Computed properties of Nb3WMo3 (Fmm2)

The starting structure is that of Mo (Im-3m), with 3/7 of the Mo replaced by Nb and 1/7 of the Mo replaced by W in one ordered arrangement.

r2SCAN: meta-GGA DFT (VASP), gave the structure
PBEsol: plane-wave DFT (VASP), relaxed for itself
MACE-MPA-0: machine-learned potential, relaxed for itself

Computing times, on virtual CPUs of a shared AMD EPYC server
Method | k-points | One run
r2SCAN (VASP) | 14×14×14 | 10 min on 16 CPUs
PBEsol (VASP) | 14×14×14 | 9.3 min on 16 CPUs
MACE-MPA-0 | n/a | under 1 s on 1 CPU
One run is the wall time to compute the 7-atom cell from scratch, at fixed geometry with those k-points, plus any analysis of its bands, orbitals and charges, which differs between methods.

The density of states is a broadened average over interpolated bands, and can be 20% or more from the value at the Fermi level itself. The k-mesh alone can make changes of about 3% in the density of states, so its trend here is hardly resolved.

The crystal is orthorhombic (Fmm2). Its primitive cell in extended XYZ format, in Å:
7
Lattice="2.2698 0 1.6022 2.2698 0 -1.6022 0 15.9748 1.6022" pbc="T T T"
Nb 2.27 11.526 0
Nb 2.27 9.089 1.602
Nb 2.27 4.491 1.602
Mo 2.27 0.017 1.602
Mo 2.27 13.813 1.602
Mo 2.27 2.197 0
W 2.27 6.793 0

Property | Method and value
Formation energy (eV/atom) | r2SCAN gives −0.050, PBEsol gives −0.053, MACE-MPA-0 gives −0.041
Volume per atom (Å³) | r2SCAN gives 16.60, PBEsol gives 16.22, MACE-MPA-0 gives 16.75
Bulk modulus (GPa) | MACE-MPA-0 gives 266
Density of states at E_F (states/eV per atom) | r2SCAN gives 0.59, PBEsol gives 0.60

It has no band gap in r2SCAN, and the states at the Fermi level are mainly Nb d and Mo d.

At 0 K, MACE-MPA-0 finds no imaginary vibration in a supercell of 28 atoms.